Computed properties of YScAu2O6 (P2/m)

YScAu2O6 was modelled from ScAuO3 (Cmmm) by replacing 50% of the Sc by Ga in an ordered pattern, then replacing Ga by Y.

How was it computed?
Structure relaxed by r2SCAN in our DFT code. Also run on that structure: G0W0@HSE06 (VASP). Relaxed separately: PBEsol (our DFT code).

Computing times, on virtual CPUs of a shared AMD EPYC server
Method | k-points | One run
r2SCAN (our DFT code) | 5×4×9 | 76 s on 1 CPU
PBEsol (our DFT code) | 5×4×9 | 36 s on 1 CPU
r2SCAN+rVV10 (VASP) | 5×4×9 | not given
rMS-RPBEl (VASP) | 5×4×9 | not given
HSE06 (our DFT code) | 3×3×5 | 64 s on 1 CPU
HISS+SOC (our DFT code) | 3×3×5 | 5 min on 4 CPUs
G0W0@HSE06 (VASP) | 2×2×5 | not given
evGW0@r2SCAN (VASP) | 2×2×5 | not given
One run is the wall time to compute the 10-atom cell from scratch, at fixed geometry with those k-points, plus any analysis of its bands, orbitals and charges, which differs between methods.

The G0W0@HSE06 gap is rough, as its basis and k-mesh aren't fully converged.

Where are the atoms?
The crystal is monoclinic (P2/m). Its primitive cell in extended XYZ format, in Å:
10
Lattice="4.1817 -5.1616 0 4.0497 5.0558 0 0 0 3.2574" pbc="T T T"
O 4.045 -3.873 1.629
O 4.186 3.767 1.629
O 5.567 -1.364 0
O 2.664 1.258 0
O 5.406 1.441 0
O 2.826 -1.547 0
Y 2.025 2.528 1.629
Sc 2.091 -2.581 1.629
Au 0 0 0
Au 4.116 -0.053 0

What does the calculation predict?
Property | Method and value
Band gap (eV) | r2SCAN gives 0.51, G0W0@HSE06 gives 2.43, PBEsol gives 0.30
Formation energy (eV/atom) | r2SCAN gives −1.948, PBEsol gives −1.824
Volume per atom (Å³) | r2SCAN gives 13.70, PBEsol gives 13.54
Bulk modulus (GPa) | PBEsol gives 141
Harmonic-mean electron mass (m_e) | r2SCAN gives 3.092, PBEsol gives 2.961
Shear modulus (GPa) | PBEsol gives 43

In r2SCAN the gap is indirect; the valence edge is mainly O p and Au d; the conduction edge is mainly Au d and O p. The self-consistent evGW0@r2SCAN in the program VASP gives a band gap of 2.17 eV.

What is known of its stability?
At 0 K, r2SCAN finds no imaginary vibration at the zone centre.